Relaxed structures: Cu2SnS3

Superlattices of Cu2SnS3 and Cu2GeS3 were built with (001) interfaces. Each has n planes of Sn and then n of Ge, and n was varied. Each stands free: its atoms and lattice relaxed, so the two kinds of layer share one in-plane lattice. The two pure crystals are given unstrained, in the same structure.

Cu4SnGeS6 (P1), 2 + 2 superlattice, relaxed in PBEsol (VASP):
24
Lattice="3.2544 -5.6259 -0.0015 -6.5058 0.0044 0.0119 1.0731 1.8262 -12.3083" pbc="T T T"
Cu 1.881 -2.361 -12.273
Cu -4.614 1.365 -12.24
S -1.214 -4.08 -9.988
S 1.976 -2.475 -10.024
S -1.476 -0.504 -9.866
Sn 0.934 -0.456 -9.24
Cu 0.86 -4.199 -9.092
Cu -2.459 -2.419 -9.111
S 0.829 -4.212 -6.839
S -2.438 -2.301 -6.849
S 0.818 -0.484 -6.726
Ge 2.965 -4.128 -6.159
Cu -0.305 -2.387 -6.069
Cu -3.489 -0.443 -6.049
S 2.976 -4.218 -3.814
S -0.254 -2.318 -3.801
S -3.505 -0.473 -3.787
Ge -1.257 -4.209 -3.149
Cu -4.607 -2.337 -3.063
Cu -1.351 -0.476 -3.044
S -1.298 -4.314 -0.812
S -4.757 -2.321 -0.805
S -1.262 -0.292 -0.783
Sn -2.481 -2.233 -0.07

Cu2GeS3 (Cc), relaxed in PBEsol (VASP):
{"group": "Cc", "cell": {"a": 6.384, "b": 11.13, "c": 6.417, "beta": 109.18}, "sites": [["Cu", "4a", 0.0015, 0.253, 0.4895], ["Cu", "4a", 0.4951, 0.416, 0.4889], ["Ge", "4a", 0.0162, 0.412, 0.0085], ["S", "4a", 0.3735, 0.0835, 0.1206], ["S", "4a", 0.3766, 0.2494, 0.6178], ["S", "4a", 0.3842, 0.4149, 0.1155]]}
